Relaxed structures: Ni7Ge

In Ni7Ge, every Ni atom was replaced by Co or Au. Each began in the structure of Ni7Ge, and the atoms and the lattice relaxed within its symmetry.

Ni7Ge (Fm-3m), spin-polarized, relaxed in LDA (VASP):
{"group": "Fm-3m", "cell": {"a": 6.919}, "sites": [["Ge", "4b", 0, 0, 0.5], ["Ni", "4a", 0, 0, 0], ["Ni", "24d", 0, 0.25, 0.25]]}

Ni7Ge (Fm-3m), spin-polarized, relaxed in MS-B86bl (VASP):
{"group": "Fm-3m", "cell": {"a": 7.02}, "sites": [["Ge", "4b", 0, 0, 0.5], ["Ni", "4a", 0, 0, 0], ["Ni", "24d", 0, 0.25, 0.25]]}

Co7Ge (Fm-3m), spin-polarized, relaxed in LDA (VASP) (doubtful):
{"group": "Fm-3m", "cell": {"a": 6.831}, "sites": [["Co", "4a", 0, 0, 0], ["Co", "24d", 0, 0.25, 0.25], ["Ge", "4b", 0, 0, 0.5]]}

Co7Ge (Fm-3m), spin-polarized, relaxed in MS-B86bl (VASP):
{"group": "Fm-3m", "cell": {"a": 7.1}, "sites": [["Co", "4a", 0, 0, 0], ["Co", "24d", 0, 0.25, 0.25], ["Ge", "4b", 0, 0, 0.5]]}

Co7Ge (Fm-3m), spin-polarized, relaxed in HSE06 (our DFT code):
{"group": "Fm-3m", "cell": {"a": 7.212}, "sites": [["Co", "4a", 0, 0, 0], ["Co", "24d", 0, 0.25, 0.25], ["Ge", "4b", 0, 0, 0.5]]}

Au7Ge (Fm-3m), unstable to distortion according to a learned potential, relaxed in LDA (VASP):
{"group": "Fm-3m", "cell": {"a": 8.128}, "sites": [["Au", "4a", 0, 0, 0], ["Au", "24d", 0, 0.25, 0.25], ["Ge", "4b", 0, 0, 0.5]]}

Au7Ge (Fm-3m), unstable to distortion according to a learned potential, relaxed in MS-B86bl (VASP):
{"group": "Fm-3m", "cell": {"a": 8.191}, "sites": [["Au", "4a", 0, 0, 0], ["Au", "24d", 0, 0.25, 0.25], ["Ge", "4b", 0, 0, 0.5]]}
